Relaxed structures: Ba2Al4AsP3

A uniaxial stress strained Ba2Al4AsP3 along [100]. Positive strain is tensile. Indices refer to the conventional cell of the ordered crystal (P21). The atoms and the rest of the lattice relaxed, so that the only stress is the imposed one.

Ba2Al4AsP3 (P21), relaxed in PBE (GPAW):
{"group": "P2_1", "cell": {"a": 7.423, "b": 9.858, "c": 7.592, "beta": 115.23}, "sites": [["Al", "2a", 0.0149, 0.5067, 0.9396], ["Al", "2a", 0.1277, 0.2117, 0.9371], ["Al", "2a", 0.37, 0.7864, 0.0598], ["Al", "2a", 0.4875, 0.4977, 0.0548], ["As", "2a", 0.2897, 0.3835, 0.2142], ["Ba", "2a", 0.0325, 0.898, 0.5778], ["Ba", "2a", 0.4746, 0.098, 0.419], ["P", "2a", 0.1901, 0.8194, 0.259], ["P", "2a", 0.2163, 0.6168, 0.7974], ["P", "2a", 0.3095, 0.1817, 0.7396]]}

Ba2Al4AsP3 (P21), -0.5% uniaxial strain along [100], relaxed in PBE (GPAW):
{"group": "P2_1", "cell": {"a": 7.386, "b": 9.876, "c": 7.606, "beta": 115.25}, "sites": [["Al", "2a", 0.0145, 0.5064, 0.9395], ["Al", "2a", 0.1277, 0.2117, 0.9379], ["Al", "2a", 0.37, 0.7864, 0.0591], ["Al", "2a", 0.488, 0.498, 0.0548], ["As", "2a", 0.2899, 0.3836, 0.2143], ["Ba", "2a", 0.033, 0.8975, 0.5772], ["Ba", "2a", 0.4743, 0.0986, 0.4198], ["P", "2a", 0.1907, 0.8194, 0.2587], ["P", "2a", 0.2163, 0.6168, 0.7972], ["P", "2a", 0.3089, 0.1817, 0.7399]]}

Ba2Al4AsP3 (P21), -1% uniaxial strain along [100], relaxed in PBE (GPAW):
{"group": "P2_1", "cell": {"a": 7.349, "b": 9.895, "c": 7.62, "beta": 115.26}, "sites": [["Al", "2a", 0.014, 0.5062, 0.9394], ["Al", "2a", 0.1277, 0.2117, 0.9387], ["Al", "2a", 0.3699, 0.7863, 0.0582], ["Al", "2a", 0.4885, 0.4981, 0.0548], ["As", "2a", 0.2898, 0.3838, 0.2145], ["Ba", "2a", 0.0333, 0.8969, 0.5764], ["Ba", "2a", 0.4739, 0.0993, 0.4206], ["P", "2a", 0.1915, 0.8194, 0.2585], ["P", "2a", 0.2161, 0.6166, 0.7969], ["P", "2a", 0.3083, 0.1816, 0.7402]]}

Ba2Al4AsP3 (P21), -1.5% uniaxial strain along [100], relaxed in PBE (GPAW):
{"group": "P2_1", "cell": {"a": 7.312, "b": 9.917, "c": 7.636, "beta": 115.31}, "sites": [["Al", "2a", 0.0139, 0.506, 0.9395], ["Al", "2a", 0.1277, 0.2118, 0.9396], ["Al", "2a", 0.37, 0.7862, 0.0574], ["Al", "2a", 0.4891, 0.4984, 0.0547], ["As", "2a", 0.2905, 0.3839, 0.2148], ["Ba", "2a", 0.0341, 0.896, 0.5757], ["Ba", "2a", 0.4735, 0.1, 0.4217], ["P", "2a", 0.1921, 0.8197, 0.258], ["P", "2a", 0.2162, 0.6166, 0.7966], ["P", "2a", 0.3075, 0.1814, 0.7405]]}

Ba2Al4AsP3 (P21), -1.5% uniaxial strain along [100], other dimensions held, relaxed in PBE (GPAW):
{"group": "P2_1", "cell": {"a": 7.312, "b": 9.858, "c": 7.571, "beta": 114.9}, "sites": [["Al", "2a", 0.0142, 0.5052, 0.9396], ["Al", "2a", 0.1285, 0.2111, 0.938], ["Al", "2a", 0.3692, 0.787, 0.0587], ["Al", "2a", 0.4886, 0.4992, 0.0547], ["As", "2a", 0.2905, 0.3826, 0.2148], ["Ba", "2a", 0.0338, 0.8989, 0.5786], ["Ba", "2a", 0.4739, 0.0971, 0.4188], ["P", "2a", 0.1903, 0.8184, 0.2601], ["P", "2a", 0.216, 0.6177, 0.7965], ["P", "2a", 0.3094, 0.1828, 0.7382]]}
